Trigonal Fe6SnSi from first principles

The starting structure is that of Fe3Si (Fm-3m), with half of the Si replaced by Sn in one ordered arrangement.

Method
We optimised the atoms and lattice with plane-wave PBEsol in VASP, keeping the symmetry. For comparison we relaxed it with the machine-learned potential SevenNet-l3i5 and LAK (VASP).

Computing times, on virtual CPUs of a shared AMD EPYC server
Method | k-points | One run
PBEsol (VASP) | 11×11×11 | not given
LAK (VASP) | 11×11×11 | not given
SevenNet-l3i5 | n/a | under 1 s on 1 CPU
PBEsol+DMFT (w2dynamics) | 10×10×10 | 13 min on 8 CPUs
One run is the wall time to compute the 8-atom cell from scratch, at fixed geometry with those k-points, plus any analysis of its bands, orbitals and charges, which differs between methods. DMFT's k-points and times are for primitive cells, which can have fewer atoms, and one run covers its bands and all the iterations of its loop.

The anisotropy is the energy with the spins across an axis, as a mean over such directions, less that with them along it. Here that axis is the crystal's main axis of symmetry. It is the spin-orbit part alone, with no dipolar or shape energy, for a perfectly ordered crystal at 0 K, from the magnetic force theorem on a finer k-mesh than the one listed (in the first method, 18×18×18). In tests on 17 metals, PBEsol gave the measured sign for 16, but came within a factor of two for only 10. The spins were started parallel, and another order may lie lower.

Properties
Property | PBEsol | SevenNet-l3i5 | LAK
Formation energy (eV/atom) | −0.154 | −0.156 | n/a
Spin moment per atom (μB) | 1.31 | n/a | 2.01
Volume per atom (Å³) | 11.71 | 12.45 | n/a
Magnetocrystalline anisotropy (positive for an easy axis), in meV/atom | 0.027 | n/a | n/a

It has no band gap in PBEsol, and the states at the Fermi level are mainly Fe d. Dynamical mean-field theory (PBEsol+DMFT in w2dynamics; U = 6.6 eV and J = 0.82 eV on Fe d) describes the paramagnet at 600 K. Such results depend on U and J. The paramagnet is a bad metal, in which d electrons of Fe scatter too strongly to form quasiparticles, so it has no mass enhancement. It has unscreened d moments of up to 2.3 μB.

Stability
At 0 K, SevenNet-l3i5 finds no imaginary vibration in a supercell of 32 atoms.

Structure
The crystal is trigonal (R-3m). Its primitive cell in extended XYZ format, in Å:
8
Lattice="2.0188 3.4966 0 -2.0188 3.4966 0 0 -2.3311 6.6356" pbc="T T T"
Si 0 2.331 3.318
Fe 0 0 2.598
Fe 0 2.331 0.997
Fe 0 4.662 1.693
Fe 0 2.331 5.639
Fe 0 4.662 4.038
Fe 0 0 4.943
Sn 0 0 0